Relaxed structures: KLi6BiO6

A uniaxial stress strained KLi6BiO6 along [1-100]. Positive strain is tensile. The atoms and the rest of the lattice relaxed, so that the only stress is the imposed one.

KLi6BiO6 (R-3m), relaxed in PBE (VASP):
{"group": "R-3m", "cell": {"a": 8.518, "c": 7.378}, "sites": [["Bi", "3a", 0, 0, 0], ["K", "3b", 0, 0, 0.5], ["Li", "18f", 0, 0.3442, 0], ["O", "18h", 0.0848, 0.5424, 0.8224]]}

KLi6BiO6 (R-3m), relaxed in PBE+D4 (CP2K):
{"group": "R-3m", "cell": {"a": 8.512, "c": 7.379}, "sites": [["Bi", "3a", 0, 0, 0], ["K", "3b", 0, 0, 0.5], ["Li", "18f", 0, 0.3446, 0], ["O", "18h", 0.083, 0.5415, 0.8229]]}

KLi6BiO6 (R-3m), +0.5% uniaxial strain along [1-100], relaxed in PBE (VASP):
{"group": "C2/m", "cell": {"a": 6.979, "b": 8.499, "c": 5.515, "beta": 108.76}, "sites": [["Bi", "2a", 0, 0, 0], ["K", "2d", 0, 0.5, 0.5], ["Li", "4g", 0, 0.3445, 0], ["Li", "8j", 0.1722, 0.1721, 0.6563], ["O", "4i", 0.2202, 0.5, 0.0906], ["O", "8j", 0.0932, 0.1866, 0.2804]]}

KLi6BiO6 (R-3m), +0.5% uniaxial strain along [1-100], relaxed in PBE+D4 (CP2K):
{"group": "C2/m", "cell": {"a": 6.978, "b": 8.492, "c": 5.511, "beta": 108.71}, "sites": [["Bi", "2a", 0, 0, 0], ["K", "2d", 0, 0.5, 0.5], ["Li", "4g", 0, 0.3448, 0], ["Li", "8j", 0.1724, 0.1723, 0.656], ["O", "4i", 0.2189, 0.5, 0.0917], ["O", "8j", 0.0931, 0.188, 0.2817]]}

KLi6BiO6 (R-3m), +1% uniaxial strain along [1-100], relaxed in PBE (VASP):
{"group": "C2/m", "cell": {"a": 7.002, "b": 8.481, "c": 5.531, "beta": 109.09}, "sites": [["Bi", "2a", 0, 0, 0], ["K", "2d", 0, 0.5, 0.5], ["Li", "4g", 0, 0.3448, 0], ["Li", "8j", 0.1723, 0.172, 0.6568], ["O", "4i", 0.2204, 0.5, 0.0887], ["O", "8j", 0.0928, 0.1868, 0.2807]]}

KLi6BiO6 (R-3m), +1% uniaxial strain along [1-100], relaxed in PBE+D4 (CP2K):
{"group": "C2/m", "cell": {"a": 7.002, "b": 8.473, "c": 5.528, "beta": 109.03}, "sites": [["Bi", "2a", 0, 0, 0], ["K", "2d", 0, 0.5, 0.5], ["Li", "4g", 0, 0.3451, 0], ["Li", "8j", 0.1724, 0.1722, 0.6565], ["O", "4i", 0.2191, 0.5, 0.0898], ["O", "8j", 0.0927, 0.1883, 0.2821]]}

KLi6BiO6 (R-3m), +1.5% uniaxial strain along [1-100], relaxed in PBE (VASP):
{"group": "C2/m", "cell": {"a": 7.024, "b": 8.464, "c": 5.548, "beta": 109.41}, "sites": [["Bi", "2a", 0, 0, 0], ["K", "2d", 0, 0.5, 0.5], ["Li", "4g", 0, 0.345, 0], ["Li", "8j", 0.1723, 0.172, 0.6574], ["O", "4i", 0.2207, 0.5, 0.0868], ["O", "8j", 0.0924, 0.187, 0.281]]}

KLi6BiO6 (R-3m), +1.5% uniaxial strain along [1-100], relaxed in PBE+D4 (CP2K):
{"group": "C2/m", "cell": {"a": 7.025, "b": 8.456, "c": 5.544, "beta": 109.35}, "sites": [["Bi", "2a", 0, 0, 0], ["K", "2d", 0, 0.5, 0.5], ["Li", "4g", 0, 0.3453, 0], ["Li", "8j", 0.1725, 0.1722, 0.657], ["O", "4i", 0.2193, 0.5, 0.0879], ["O", "8j", 0.0922, 0.1885, 0.2823]]}

KLi6BiO6 (R-3m), +1.5% uniaxial strain along [1-100], other dimensions held, relaxed in PBE (VASP):
{"group": "C2/m", "cell": {"a": 7.008, "b": 8.518, "c": 5.565, "beta": 109.2}, "sites": [["Bi", "2a", 0, 0, 0], ["K", "2d", 0, 0.5, 0.5], ["Li", "4g", 0, 0.3445, 0], ["Li", "8j", 0.1721, 0.1718, 0.6568], ["O", "4i", 0.2207, 0.5, 0.089], ["O", "8j", 0.0931, 0.1864, 0.2802]]}

KLi6BiO6 (R-3m), +1.5% uniaxial strain along [1-100], other dimensions held, relaxed in PBE+D4 (CP2K):
{"group": "C2/m", "cell": {"a": 7.006, "b": 8.512, "c": 5.561, "beta": 109.14}, "sites": [["Bi", "2a", 0, 0, 0], ["K", "2d", 0, 0.5, 0.5], ["Li", "4g", 0, 0.3448, 0], ["Li", "8j", 0.1722, 0.172, 0.6563], ["O", "4i", 0.2194, 0.5, 0.0905], ["O", "8j", 0.093, 0.1878, 0.2816]]}
